Relaxed structures from a DFT study of interstitial Cr in PbTiO3 (P4mm)

They can include metastable forms and reference structures, such as a clean host or a free molecule. Learned potentials proposed many of the starting structures, and made any amorphous part.

A periodic cell (CrO36Pb12Ti12, charge +4, atomic moments summing to 1.8 μB), relaxed in r2SCAN:
61
Lattice="7.6846 -3.8423 4.4826 3.8423 7.6846 -4.4826 -3.8423 7.6846 4.4826" pbc="T T T"
Ti 5.897 5.701 -2.416
O 3.904 6.027 -2.421
O 2.193 7.748 -2.443
Ti 1.916 5.778 -2.165
Cr 4.089 7.906 -2.102
O 5.247 9.014 -1.14
O 5.966 5.75 -0.635
O 1.925 9.808 -0.579
O 1.994 2.016 -0.43
O 1.852 5.725 -0.405
Pb 4.011 4.033 0.039
Pb 7.605 7.693 0.034
Pb 3.863 11.43 0.029
Pb 7.693 3.904 0.065
Pb 0.051 11.51 0.063
Pb 0.014 7.696 0.188
Pb 3.746 7.63 0.547
O 1.778 -0.07 1.346
O -0.073 1.794 1.412
O 5.829 0.06 1.676
O 3.867 1.903 1.738
Ti 2.05 2.028 1.656
O 5.768 3.888 1.719
O 7.699 5.753 1.733
O 1.905 11.548 1.713
O 7.762 2.02 1.784
O 1.869 3.831 1.831
O 0.003 5.776 1.781
O 5.749 7.676 1.786
O 0.03 9.623 1.8
O 3.849 9.617 1.787
O 3.844 5.727 1.857
O 1.905 7.704 1.929
Ti 5.818 1.978 2.148
Ti 9.534 5.884 2.14
Ti 5.794 9.622 2.244
Ti -1.83 9.688 2.241
Ti 1.887 5.729 2.267
Ti 5.798 5.754 2.268
Ti 1.928 9.655 2.264
O 5.677 -1.922 3.815
O 5.832 1.981 3.917
O -1.967 5.608 3.906
O 5.826 5.744 4.028
O 1.937 5.759 4.027
O 1.954 9.732 4.019
O 5.879 9.698 3.995
Pb 7.589 0.137 4.466
Pb 0.155 7.645 4.45
Pb 3.939 3.904 4.622
Pb 3.93 7.739 4.681
O 5.785 0.022 6.089
O 0.032 5.826 6.062
O 3.825 1.915 6.187
O 1.958 3.828 6.201
O 5.747 3.877 6.329
O 3.912 5.784 6.27
O 5.852 7.749 6.304
Ti 1.927 5.807 6.541
Ti 5.771 1.901 6.64
Pb 3.833 3.939 8.378

A periodic cell (CrO36Pb12Ti12, atomic moments summing to 1.8 μB), relaxed in r2SCAN:
61
Lattice="7.6846 -3.8423 4.4826 3.8423 7.6846 -4.4826 -3.8423 7.6846 4.4826" pbc="T T T"
O 3.844 5.732 -2.609
Cr 3.839 7.677 -2.568
Ti 5.802 5.722 -2.247
O 1.883 1.91 -0.652
O 1.851 5.663 -0.499
O 5.833 5.68 -0.48
O 1.853 9.674 -0.482
Pb 0.023 3.814 0.106
Pb 7.685 3.839 0.116
Pb 0.016 7.684 0.101
Pb 7.702 7.659 0.093
Pb 3.819 11.537 0.091
Pb 0.009 11.564 0.085
Pb 3.843 3.833 0.154
Pb 3.828 7.661 0.286
O 5.754 0.016 1.633
O 3.844 1.923 1.729
O 7.682 1.9 1.68
O 5.777 3.833 1.736
O 0.005 5.738 1.692
O 7.695 5.756 1.704
O 5.783 7.68 1.72
O 0.003 9.628 1.688
O 3.837 9.614 1.725
O 1.929 11.537 1.705
O 1.914 3.833 1.755
O 3.841 5.742 1.773
O 1.891 7.684 1.752
O 1.943 0 1.853
O 0.002 1.935 1.866
O 9.578 3.839 1.88
Ti 5.774 9.62 2.062
Ti 5.776 1.912 2.154
Ti 9.562 1.874 2.221
Ti 1.899 5.756 2.184
Ti 5.789 5.751 2.171
Ti 9.569 5.799 2.237
Ti 1.903 9.63 2.152
Ti 1.959 1.953 2.26
O 5.81 -1.965 3.809
O -1.975 5.816 3.836
O 5.843 9.68 3.84
O 5.821 1.862 3.919
O 1.87 5.794 3.95
O 5.833 5.788 3.936
O 1.9 9.651 3.921
O 1.947 1.932 4.022
Pb 3.859 3.857 4.526
Pb 3.836 7.714 4.543
Pb -0.028 7.713 4.574
O 3.865 1.902 6.062
O 5.79 3.847 6.087
O 1.894 3.861 6.055
O 3.846 5.801 6.051
O 5.758 7.696 6.135
O 5.758 -0.013 6.173
O -0.012 5.776 6.151
Ti 5.783 1.906 6.545
Ti 1.907 5.789 6.517
Ti 5.781 5.792 6.537
Pb 3.832 3.86 8.235

A periodic cell (CrO36Pb12Ti12, charge +6), relaxed in r2SCAN:
61
Lattice="7.6846 -3.8423 4.4826 3.8423 7.6846 -4.4826 -3.8423 7.6846 4.4826" pbc="T T T"
Ti 5.914 5.676 -2.414
O 3.919 6.115 -2.327
O 2.254 7.76 -2.307
Ti 1.904 5.758 -2.121
Cr 4.13 7.973 -2.125
O 5.162 8.952 -1.141
O 5.986 5.701 -0.633
O 1.889 9.811 -0.518
O 1.989 2.006 -0.415
O 1.872 5.725 -0.356
Pb 4.075 4.026 -0.051
Pb 7.698 3.871 0.04
Pb 7.648 7.665 0.025
Pb 0.012 11.506 0.036
Pb 3.86 11.473 0.003
Pb -0.024 7.693 0.156
Pb 3.718 7.586 0.499
O 1.709 -0.059 1.363
O -0.099 1.722 1.427
Ti 2.099 2.048 1.539
O 5.841 0.068 1.657
O 5.75 3.868 1.702
O 3.833 5.728 1.739
O 5.696 7.655 1.69
O 3.84 9.588 1.658
O 1.885 11.557 1.707
O 3.862 1.874 1.752
O 7.78 2.045 1.82
O 7.691 5.744 1.759
O -0.013 5.79 1.781
O 1.933 7.695 1.815
O 0.011 9.597 1.789
O 1.828 3.794 1.86
Ti 5.826 1.968 2.152
Ti 1.864 5.703 2.196
Ti 5.788 5.732 2.228
Ti 9.484 5.883 2.207
Ti 5.77 9.6 2.184
Ti -1.844 9.678 2.232
Ti 1.918 9.652 2.185
O 5.681 -1.898 3.815
O 5.823 1.944 3.922
O -2.002 5.642 3.918
O 1.988 9.708 3.945
O 5.844 9.67 3.94
O 1.943 5.789 3.961
O 5.784 5.757 3.99
Pb 7.538 0.142 4.439
Pb 0.227 7.622 4.387
Pb 3.926 3.916 4.593
Pb 3.936 7.733 4.648
O 5.805 -0.001 6.122
O 0.028 5.849 6.051
O 3.811 1.89 6.182
O 1.953 3.832 6.197
O 5.713 3.873 6.335
O 3.912 5.796 6.269
O 5.88 7.76 6.327
Ti 1.928 5.822 6.541
Ti 5.759 1.898 6.646
Pb 3.783 3.859 8.249

A periodic cell (CrO36Pb12Ti12, charge +1, atomic moments summing to 2.5 μB), relaxed in r2SCAN:
61
Lattice="7.6846 -3.8423 4.4826 3.8423 7.6846 -4.4826 -3.8423 7.6846 4.4826" pbc="T T T"
O 3.84 5.739 -2.638
Cr 3.845 7.68 -2.587
Ti 5.809 5.709 -2.279
O 1.876 1.907 -0.639
O 1.842 5.675 -0.512
O 5.847 5.672 -0.515
O 1.849 9.674 -0.502
Pb 0.024 3.821 0.098
Pb 3.854 3.847 0.137
Pb 7.679 3.84 0.102
Pb 0.02 7.677 0.105
Pb 7.686 7.659 0.094
Pb 3.823 11.515 0.085
Pb 0.007 11.567 0.069
Pb 3.824 7.645 0.302
O 5.759 0.02 1.648
O 3.848 1.924 1.719
O 7.676 1.908 1.688
O 5.767 3.838 1.737
O 0.01 5.758 1.716
O 3.845 5.759 1.743
O 7.686 5.76 1.705
O 1.923 7.68 1.725
O 5.764 7.669 1.699
O 0.007 9.607 1.697
O 3.835 9.598 1.686
O 1.928 11.524 1.688
O 1.944 0.002 1.841
O 1.924 3.845 1.752
O 9.587 3.843 1.849
O 0.007 1.935 1.85
Ti 1.899 9.627 2.145
Ti 5.757 9.598 2.067
Ti 5.772 1.92 2.166
Ti 9.549 1.874 2.209
Ti 1.975 1.966 2.249
Ti 5.791 5.738 2.18
Ti 1.902 5.75 2.19
Ti 9.559 5.807 2.22
O 5.803 -1.954 3.824
O 5.83 9.669 3.838
O 5.8 1.886 3.936
O -1.973 5.804 3.863
O 5.813 5.771 3.947
O 1.919 9.638 3.912
O 1.98 1.959 4.013
O 1.905 5.78 3.958
Pb 3.864 3.854 4.504
Pb -0.03 7.724 4.566
Pb 3.821 7.714 4.56
O 3.843 5.75 6.144
O -0.009 5.764 6.14
O 5.752 7.696 6.14
O 5.754 -0.004 6.176
O 3.852 1.939 6.156
O 5.739 3.846 6.173
O 1.945 3.852 6.155
Ti 1.888 5.809 6.53
Ti 5.798 5.809 6.549
Ti 5.794 1.896 6.574
Pb 3.831 3.885 8.104

A periodic cell (CrO36Pb12Ti12, charge +3, atomic moments summing to 2.7 μB), relaxed in r2SCAN:
61
Lattice="7.6846 -3.8423 4.4826 3.8423 7.6846 -4.4826 -3.8423 7.6846 4.4826" pbc="T T T"
O 3.84 5.78 -2.629
Cr 3.85 7.688 -2.532
Ti 5.84 5.679 -2.287
O 1.904 1.909 -0.6
O 5.873 5.649 -0.533
O 1.827 5.666 -0.511
O 1.832 9.695 -0.512
Pb 0.019 3.8 0.097
Pb 3.872 3.837 0.092
Pb 7.7 3.83 0.084
Pb 0.007 7.675 0.091
Pb 7.694 7.672 0.077
Pb 3.832 11.527 0.057
Pb -0.013 11.579 0.057
Pb 3.833 7.641 0.28
O 1.966 7.679 1.64
O 5.731 7.66 1.624
O 3.836 9.585 1.588
O 5.766 0.028 1.672
O 3.851 1.91 1.725
O 7.68 1.924 1.713
O 5.75 3.831 1.738
O 0.013 5.782 1.734
O 3.844 5.778 1.652
O 7.682 5.761 1.72
O 0.004 9.579 1.702
O 1.92 11.524 1.686
O 1.924 3.85 1.759
O 1.908 0.009 1.867
O 0.011 1.902 1.855
O 9.632 3.843 1.859
Ti 1.897 9.617 2.108
Ti 5.743 9.585 2.054
Ti 9.519 1.841 2.22
Ti 5.771 1.923 2.187
Ti 2.016 2.001 2.244
Ti 5.778 5.723 2.154
Ti 1.904 5.758 2.163
Ti 9.522 5.839 2.221
O 5.779 9.636 3.825
O 5.775 -1.929 3.863
O -1.948 5.793 3.898
O 1.946 5.798 3.928
O 5.771 5.773 3.917
O 1.946 9.611 3.868
O 5.782 1.899 3.95
O 2.021 1.998 4.003
Pb 3.869 3.874 4.512
Pb -0.042 7.724 4.546
Pb 3.806 7.708 4.543
O 5.772 -0.002 6.199
O 3.847 1.941 6.241
O 5.698 3.843 6.246
O 1.97 3.854 6.235
O 3.842 5.734 6.23
O -0.006 5.773 6.15
O 5.767 7.691 6.166
Ti 5.807 1.898 6.614
Ti 1.887 5.835 6.574
Ti 5.804 5.8 6.598
Pb 3.786 3.855 8.03

A periodic cell (CrO36Pb12Ti12, charge +5, atomic moments summing to 0.9 μB), relaxed in r2SCAN:
61
Lattice="7.6846 -3.8423 4.4826 3.8423 7.6846 -4.4826 -3.8423 7.6846 4.4826" pbc="T T T"
Ti 5.911 5.696 -2.394
O 3.914 6.064 -2.346
O 2.221 7.759 -2.342
Ti 1.906 5.766 -2.119
Cr 4.09 7.922 -2.067
O 5.247 9.01 -1.121
O 5.993 5.72 -0.614
O 1.892 9.832 -0.529
O 1.974 1.995 -0.406
O 1.841 5.71 -0.361
Pb 4.036 4.015 0.006
Pb 7.627 7.692 0.027
Pb 3.869 11.456 0.014
Pb 7.701 3.891 0.055
Pb 0.035 11.517 0.063
Pb -0.006 7.703 0.173
Pb 3.753 7.626 0.527
O 1.732 -0.064 1.397
O -0.081 1.749 1.461
Ti 2.071 2.031 1.643
O 5.843 0.064 1.676
O 3.872 1.886 1.746
O 5.758 3.878 1.715
O 7.703 5.751 1.748
O 5.724 7.671 1.722
O 3.849 9.599 1.707
O 1.904 11.558 1.722
O 7.775 2.036 1.807
O 3.845 5.744 1.765
O -0.002 5.795 1.792
O 1.936 7.707 1.837
O 0.02 9.61 1.811
O 1.86 3.821 1.85
Ti 5.827 1.971 2.158
Ti 1.876 5.725 2.221
Ti 5.803 5.742 2.235
Ti 9.514 5.894 2.192
Ti 5.791 9.621 2.207
Ti 1.921 9.661 2.222
Ti -1.841 9.685 2.26
O 5.692 -1.918 3.823
O 5.833 1.964 3.925
O -1.984 5.64 3.923
O 1.952 5.793 3.983
O 5.803 5.759 3.994
O 1.982 9.707 3.978
O 5.86 9.684 3.961
Pb 0.191 7.642 4.434
Pb 7.569 0.133 4.467
Pb 3.94 3.919 4.609
Pb 3.939 7.742 4.665
O 5.803 0.017 6.125
O 0.035 5.847 6.066
O 3.823 1.904 6.185
O 1.954 3.833 6.196
O 5.728 3.88 6.334
O 3.913 5.787 6.275
O 5.863 7.755 6.334
Ti 1.933 5.817 6.549
Ti 5.768 1.91 6.655
Pb 3.811 3.907 8.335

A periodic cell (CrO36Pb12Ti12, charge +6), relaxed in r2SCAN:
61
Lattice="7.6846 -3.8423 4.4826 3.8423 7.6846 -4.4826 -3.8423 7.6846 4.4826" pbc="T T T"
O 3.813 5.833 -2.729
O 6.358 6.399 -1.158
O 2.076 2.102 -0.57
O 1.894 5.663 -0.553
O 1.923 9.55 -0.545
Pb 3.752 3.894 -0.06
Pb 11.287 3.902 -0.019
Pb 3.879 7.698 0.017
Pb 7.61 3.828 0.098
Pb -0.067 3.895 0.083
Pb 0.012 7.662 0.088
Pb 7.741 7.776 0.51
O 2.11 0.091 1.374
Ti 1.741 13.335 1.508
O 3.881 5.814 1.624
O 3.829 9.55 1.614
O -0.055 1.853 1.68
O 2.019 3.826 1.685
O 9.47 3.796 1.706
O 7.605 5.775 1.723
O 1.854 7.667 1.699
O 5.805 7.689 1.716
O -0.007 9.627 1.658
O 1.996 11.563 1.711
O 7.554 1.791 1.829
O -0.017 5.715 1.843
O 5.622 3.793 1.866
Ti 1.944 9.616 2.035
O 3.776 1.58 2.094
Ti 1.806 2.025 2.092
Ti 1.996 5.77 2.119
O 5.415 -0.057 2.176
Ti 9.504 1.895 2.166
Ti 5.689 5.711 2.24
Ti 9.564 5.677 2.181
Ti 5.668 9.621 2.163
Cr 3.537 -0.286 2.35
Ti 5.746 1.967 2.38
Pb 0.114 7.793 3.793
O 1.87 9.554 3.809
O 5.667 -2.132 3.931
O 1.772 1.929 3.861
O 2.033 5.811 3.876
O 5.61 9.668 3.927
O -1.981 5.733 4.046
O 5.678 5.803 4.004
O 5.783 1.972 4.155
Pb 0.093 3.722 4.397
Pb 7.493 7.518 4.431
Pb 3.814 7.729 4.522
Pb 3.846 3.836 4.587
O 0.074 5.998 5.86
O 1.834 3.837 6.133
O 5.771 7.72 6.112
O 5.705 -0.018 6.272
O 3.82 1.949 6.264
O 3.808 5.831 6.301
O 5.769 3.863 6.37
Ti 5.759 5.847 6.636
Ti 5.782 1.975 6.696
Ti 1.999 5.664 6.653

A periodic cell (CrO36Pb12Ti12, charge +4, atomic moments summing to 1.8 μB), relaxed in r2SCAN:
61
Lattice="7.6846 -3.8423 4.4826 3.8423 7.6846 -4.4826 -3.8423 7.6846 4.4826" pbc="T T T"
O 3.849 5.825 -2.816
Ti 2.034 5.666 -2.304
Ti 5.764 5.828 -2.338
Ti 2.056 9.709 -2.243
O 1.984 1.9 -0.644
O 2.05 5.641 -0.551
O 5.756 5.764 -0.576
O 2.051 9.704 -0.482
Pb 0.033 0.025 0.035
Pb 3.832 3.8 0.048
Pb 3.858 7.656 0.03
Pb 0.013 11.548 0.034
Pb 0.041 3.828 0.064
Pb 7.713 7.636 0.074
Pb 0 7.649 0.233
O -0.008 9.583 1.531
O 0.01 5.793 1.593
O 1.898 7.674 1.58
O 1.967 0.03 1.696
O 5.789 0.009 1.723
O 0.02 1.87 1.734
O 3.853 1.959 1.736
O 1.888 3.821 1.728
O 3.84 5.737 1.697
O 5.765 7.688 1.713
O 1.929 11.564 1.738
O 7.688 2.024 1.848
O 3.849 9.697 1.786
O 5.859 3.85 1.867
Cr 7.693 3.865 1.923
O 9.524 3.855 1.876
O 7.694 5.694 1.887
Ti 1.889 9.593 2.013
Ti 1.931 5.719 2.115
Ti 5.834 9.597 2.111
Ti 5.667 1.817 2.234
Ti 1.939 1.919 2.212
Ti 5.648 5.866 2.207
Pb 3.792 11.379 3.591
O 1.925 9.644 3.79
O 5.772 -1.935 3.938
O -1.86 5.847 3.879
O 1.93 5.804 3.872
O 5.736 9.666 3.882
O 5.682 1.81 3.983
O 1.939 1.906 3.973
O 5.633 5.879 3.955
Pb 0.036 3.905 4.511
Pb -0.035 7.694 4.54
Pb 3.804 7.665 4.521
Pb 3.833 3.852 4.554
O 5.821 3.846 6.074
O 5.777 -0.002 6.235
O 3.868 1.933 6.207
O 1.905 3.858 6.238
O 3.85 5.752 6.184
O 5.767 7.696 6.159
O 0.017 5.728 6.277
Ti 5.757 1.929 6.599
Ti 5.739 5.774 6.561
Ti 1.959 5.784 6.662

A periodic cell (CrO36Pb12Ti12, charge +5, atomic moments summing to 0.9 μB), relaxed in r2SCAN:
61
Lattice="7.6846 -3.8423 4.4826 3.8423 7.6846 -4.4826 -3.8423 7.6846 4.4826" pbc="T T T"
O 3.81 5.823 -2.75
O 6.292 6.345 -1.162
O 2.056 2.095 -0.592
O 1.892 5.663 -0.563
O 1.936 9.549 -0.545
Pb 3.757 3.872 -0.039
Pb 11.322 3.896 -0.014
Pb 3.901 7.69 0.012
Pb -0.07 3.904 0.082
Pb 7.613 3.856 0.088
Pb 0.006 7.657 0.092
Pb 7.717 7.751 0.512
O 2.094 0.097 1.392
O 3.881 5.804 1.62
O 3.827 9.549 1.627
O -0.012 9.628 1.649
Ti 1.776 13.359 1.6
O -0.059 1.86 1.665
O 2.004 3.824 1.662
O 9.479 3.803 1.703
O 7.608 5.774 1.741
O 1.859 7.665 1.695
O 5.793 7.686 1.739
O 1.977 11.551 1.692
O 7.568 1.81 1.805
O 5.642 3.806 1.847
O -0.016 5.717 1.832
O 3.789 1.638 2.039
Ti 1.935 9.606 2.044
O 5.465 -0.045 2.13
Ti 1.804 2.01 2.082
Ti 1.99 5.767 2.109
Ti 9.516 1.9 2.155
Ti 9.569 5.682 2.182
Ti -1.915 5.803 2.233
Ti 5.666 9.618 2.173
Ti 5.687 5.713 2.25
Cr 3.59 -0.22 2.389
Ti 5.754 1.97 2.362
Pb 0.068 7.76 3.846
O 1.858 9.552 3.815
O 5.667 -2.138 3.922
O 1.763 1.924 3.852
O 2.033 5.792 3.862
O 5.609 9.676 3.935
O -1.953 5.754 4.048
O 5.67 5.788 4.013
O 5.809 1.997 4.129
Pb 0.072 3.738 4.415
Pb 7.525 7.553 4.465
Pb 3.799 7.731 4.535
Pb 3.839 3.824 4.59
O 0.075 5.978 5.891
O 1.836 3.828 6.13
O 5.763 7.719 6.104
O 5.705 -0.017 6.28
O 3.817 1.941 6.281
O 3.801 5.816 6.274
O 5.772 3.859 6.363
Ti 1.975 5.663 6.643
Ti 5.749 5.837 6.614

A periodic cell (CrO69Pb23Ti23, charge +4, atomic moments summing to 1.8 μB), relaxed in r2SCAN:
116
Lattice="-11.5269 3.8423 0 0 -11.5269 4.4826 -3.8423 7.6846 8.9651" pbc="T T T"
O -9.757 3.755 1.303
O -7.65 1.983 1.599
O -1.832 -3.765 1.729
O -3.784 -1.803 1.737
O -9.651 0.024 1.677
O -5.775 0.035 1.66
O -3.817 1.872 1.677
O -1.655 0.042 1.951
O -11.484 2.18 1.979
Ti -9.597 -1.908 2.127
Ti -5.745 -1.867 2.118
Ti -9.493 1.85 2.073
Ti -5.749 1.932 2.133
Ti -1.988 2.027 2.088
Ti -1.944 -1.923 2.271
Cr -11.293 4.065 2.309
O -10.147 5.192 3.27
O -9.449 1.953 3.832
O -1.876 2.045 3.843
O -5.731 -5.767 3.876
O -1.87 -5.743 3.889
O -9.612 -1.9 3.888
O -5.763 -1.894 3.89
O -5.798 1.94 3.89
O -9.553 -5.718 3.967
O -2.001 -1.976 4.026
Pb -7.507 -7.757 4.405
Pb -11.588 -3.67 4.431
Pb -3.832 -7.63 4.506
Pb -7.504 -3.67 4.469
Pb -3.81 -3.827 4.611
Pb -11.496 0.049 4.631
Pb -7.672 0.046 4.611
Pb -7.72 3.791 4.56
Pb -3.851 3.834 4.563
Pb -3.868 -0.012 4.651
Pb -11.614 3.756 4.986
O -11.606 -5.909 5.805
O -5.709 -7.699 6.097
O -1.854 -7.657 6.095
O -7.67 -5.841 6.133
Ti -9.49 -5.665 6.06
O -11.507 -1.892 6.137
O -7.725 5.746 6.148
O -13.417 7.66 6.136
O -3.808 -5.778 6.179
O -5.78 -3.851 6.173
O -9.639 -3.844 6.167
O -1.925 -3.842 6.247
O -7.68 -1.937 6.177
O -9.579 0.033 6.225
O -5.763 0.004 6.234
O -3.841 1.943 6.201
O -7.678 1.951 6.221
O -9.626 3.844 6.231
O -5.765 3.832 6.159
O -11.526 5.73 6.238
O -3.862 -1.934 6.254
O -11.527 1.899 6.336
O -13.492 3.835 6.316
Ti -5.791 5.734 6.548
Ti -5.713 -5.773 6.599
Ti -1.889 -5.744 6.647
Ti -9.597 -1.888 6.629
Ti -1.972 -1.963 6.743
Ti -5.772 -1.921 6.686
Ti -9.559 1.925 6.733
Ti -5.755 1.937 6.665
Ti -13.48 5.793 6.68
Ti -9.583 5.779 6.706
O -5.728 5.827 8.312
O -13.468 9.5 8.329
O -5.748 -5.786 8.352
O -13.398 -1.959 8.407
O -5.782 -1.959 8.449
O -9.617 -1.903 8.382
O -5.724 1.987 8.428
O -13.504 5.847 8.439
O -13.49 1.882 8.498
O -9.541 1.944 8.489
O -9.551 5.824 8.467
Pb -11.559 -3.904 9.023
Pb -3.828 -3.858 9.045
Pb -7.653 -3.834 9.027
Pb -3.845 3.82 8.996
Pb -11.499 7.668 9.005
Pb -7.718 7.718 8.986
Pb -11.508 -0.002 9.084
Pb -7.679 0.029 9.057
Pb -3.83 0.004 9.084
Pb -11.503 3.853 9.102
Pb -7.639 3.895 9.091
O -7.699 -1.958 10.548
O -3.836 -5.754 10.646
O -9.613 -3.892 10.63
O -5.773 -3.857 10.587
O -11.507 -1.925 10.628
O -3.83 1.918 10.646
O -3.826 -1.954 10.748
O -9.576 0.012 10.664
O -5.768 0.023 10.661
O -11.511 1.954 10.674
O -7.644 1.985 10.662
O -13.442 3.846 10.669
O -9.576 3.895 10.665
O -11.524 5.792 10.66
O -13.441 0.015 10.756
Ti -9.597 -1.945 11.025
Ti -5.801 -1.89 11.016
Ti -13.415 -1.962 11.06
Ti -9.563 1.948 11.075
Ti -13.398 1.955 11.117
Ti -5.734 1.963 11.086
Pb -3.878 -3.828 12.785
O -9.563 -1.951 12.797
O -5.854 -1.982 12.772

A periodic cell (CrO69Pb23Ti23, charge +2, atomic moments summing to 3.4 μB), relaxed in r2SCAN:
116
Lattice="-11.5269 3.8423 0 0 -11.5269 4.4826 -3.8423 7.6846 8.9651" pbc="T T T"
O -3.85 -1.913 1.671
O -9.606 0.002 1.671
O -5.761 0.004 1.663
O -7.682 1.923 1.672
O -3.847 1.926 1.668
O -1.931 0.002 1.797
O -11.53 1.914 1.807
Cr -11.527 3.844 1.847
O -9.597 3.844 1.798
Ti -9.612 -1.918 2.119
Ti -5.777 -1.915 2.126
Ti -5.766 1.92 2.129
Ti -1.996 -1.983 2.188
Ti -9.541 1.853 2.185
Ti -1.99 1.986 2.182
O -9.633 -5.787 3.815
O -5.773 -5.778 3.885
O -1.907 -5.771 3.885
O -1.999 -1.988 3.941
O -9.618 -1.936 3.879
O -5.77 -1.929 3.886
O -9.538 1.853 3.938
O -5.764 1.912 3.886
O -1.996 1.981 3.935
O -9.542 5.833 3.934
Pb -7.684 -7.676 4.56
Pb -3.862 -7.658 4.563
Pb -11.525 -3.837 4.557
Pb -7.656 -3.821 4.571
Pb -3.857 -3.849 4.6
Pb -11.534 -0.011 4.588
Pb -7.671 -0.017 4.593
Pb -3.861 -0.015 4.596
Pb -7.699 3.814 4.571
Pb -3.857 3.828 4.568
Pb -11.538 3.833 4.764
O -5.769 -7.687 6.155
O -1.92 -7.683 6.155
O -7.677 -5.767 6.158
O -3.841 -5.776 6.18
O -1.924 -3.852 6.195
O -9.603 -3.84 6.153
O -5.77 -3.849 6.188
O -11.526 -1.933 6.158
O -7.685 -1.932 6.174
O -3.853 -1.932 6.203
O -9.608 -0.006 6.182
O -5.763 -0.008 6.188
O -11.532 1.92 6.185
O -7.682 1.914 6.182
O -3.852 1.921 6.178
O -13.454 3.838 6.189
O -9.609 3.843 6.174
O -5.771 3.829 6.152
O -11.532 5.76 6.176
O -7.694 5.769 6.156
O -13.451 7.677 6.157
O -11.526 -5.753 6.28
Ti -5.753 -5.773 6.633
Ti -1.912 -5.764 6.627
Ti -9.607 -1.912 6.618
Ti -5.772 -1.923 6.648
Ti -1.941 -1.939 6.641
Ti -9.589 1.906 6.62
Ti -5.766 1.913 6.63
Ti -5.8 5.729 6.551
Ti -13.475 5.777 6.623
Ti -9.597 5.791 6.611
Ti -9.535 -5.694 6.663
O -5.727 5.803 8.315
O -13.478 9.642 8.319
O -5.771 -5.776 8.393
O -13.438 -1.935 8.388
O -9.613 -1.928 8.376
O -5.77 -1.922 8.409
O -13.455 1.91 8.401
O -9.589 1.919 8.38
O -5.754 1.939 8.388
O -13.474 5.791 8.38
O -9.594 5.792 8.372
Pb -11.512 -3.852 9.045
Pb -7.692 -3.825 9.046
Pb -3.838 -3.839 8.956
Pb -11.503 0.004 9.037
Pb -7.708 0.032 9.037
Pb -3.842 0.038 9.027
Pb -7.7 3.834 9.048
Pb -11.5 3.87 9.038
Pb -3.845 3.863 9.042
Pb -11.509 7.677 9.039
Pb -7.691 7.687 9.04
O -3.841 -5.735 10.643
O -5.731 -3.839 10.64
O -11.516 -1.916 10.625
O -7.697 -1.91 10.629
O -3.84 -1.942 10.629
O -13.474 0.002 10.634
O -9.606 0.008 10.636
O -5.761 0.023 10.617
O -11.51 1.93 10.61
O -7.682 1.932 10.64
O -3.843 1.935 10.632
O -5.767 3.847 10.639
O -13.447 3.862 10.605
O -9.605 3.851 10.632
O -11.529 5.774 10.63
O -9.606 -3.831 10.655
Ti -13.41 -1.954 11.038
Ti -5.8 -1.868 11.016
Ti -13.403 1.966 11.014
Ti -9.606 -1.909 11.094
Ti -9.595 1.927 11.089
Ti -5.758 1.929 11.091
Pb -3.852 -3.814 12.535
O -5.721 -1.948 12.782
O -9.608 -1.911 12.855
